Relaxed structures: MgBeSe2

In MgBeSe2, every Be atom was replaced by Mn or Cu. Each began in the structure of MgBeSe2, and the atoms and the lattice relaxed within its symmetry.

MgMnSe2 (Cm), spin-polarized, not the ground state, relaxed in r2SCAN:
{"group": "Cm", "cell": {"a": 13.897, "b": 4.196, "c": 7.236, "beta": 100.05}, "sites": [["Mg", "2a", 0.0046, 0, 0.0138], ["Mg", "2a", 0.2553, 0.5, 0.2666], ["Mn", "2a", 0.0058, 0.5, 0.5142], ["Mn", "2a", 0.2552, 0, 0.7645], ["Se", "2a", 0.0673, 0.5, 0.203], ["Se", "2a", 0.0682, 0, 0.6999], ["Se", "2a", 0.3165, 0.5, 0.9502], ["Se", "2a", 0.3191, 0, 0.4548]]}

MgMnSe2 (Cm), spin-polarized, not the ground state, relaxed in PBEsol:
{"group": "Cm", "cell": {"a": 13.779, "b": 4.168, "c": 7.155, "beta": 100.08}, "sites": [["Mg", "2a", 0.0037, 0, 0.0114], ["Mg", "2a", 0.2557, 0.5, 0.2688], ["Mn", "2a", 0.0066, 0.5, 0.515], ["Mn", "2a", 0.2549, 0, 0.7647], ["Se", "2a", 0.0663, 0.5, 0.2054], ["Se", "2a", 0.0692, 0, 0.6955], ["Se", "2a", 0.3141, 0.5, 0.9461], ["Se", "2a", 0.3214, 0, 0.4601]]}

MgMnSe2 (Cm), spin-polarized, not the ground state, relaxed in HSE06:
{"group": "Cm", "cell": {"a": 13.955, "b": 4.212, "c": 7.272, "beta": 100.04}, "sites": [["Mg", "2a", 0.005, 0, 0.0143], ["Mg", "2a", 0.2552, 0.5, 0.2658], ["Mn", "2a", 0.0054, 0.5, 0.5138], ["Mn", "2a", 0.2554, 0, 0.765], ["Se", "2a", 0.0676, 0.5, 0.2019], ["Se", "2a", 0.0679, 0, 0.7012], ["Se", "2a", 0.3174, 0.5, 0.9519], ["Se", "2a", 0.3182, 0, 0.4531]]}

MgCuSe2 (Cm), relaxed in PBEsol:
{"group": "Cm", "cell": {"a": 13.37, "b": 4.034, "c": 6.95, "beta": 103.33}, "sites": [["Cu", "2a", 0.0115, 0.5, 0.5173], ["Cu", "2a", 0.2536, 0, 0.7638], ["Mg", "2a", 0.2586, 0.5, 0.2782], ["Mg", "2a", 0.4984, 0.5, 0.9936], ["Se", "2a", 0.063, 0.5, 0.2104], ["Se", "2a", 0.0733, 0, 0.6796], ["Se", "2a", 0.3006, 0.5, 0.9344], ["Se", "2a", 0.3329, 0, 0.4897]]}

MgCuSe2 (Cm), relaxed in HSE06:
{"group": "Cm", "cell": {"a": 13.438, "b": 4.093, "c": 7.068, "beta": 106.68}, "sites": [["Cu", "2a", 0.0123, 0.5, 0.5098], ["Cu", "2a", 0.2525, 0, 0.7604], ["Mg", "2a", 0.2621, 0.5, 0.2766], ["Mg", "2a", 0.4981, 0.5, 0.9951], ["Se", "2a", 0.0655, 0.5, 0.2084], ["Se", "2a", 0.0693, 0, 0.6859], ["Se", "2a", 0.2988, 0.5, 0.9377], ["Se", "2a", 0.3335, 0, 0.4931]]}
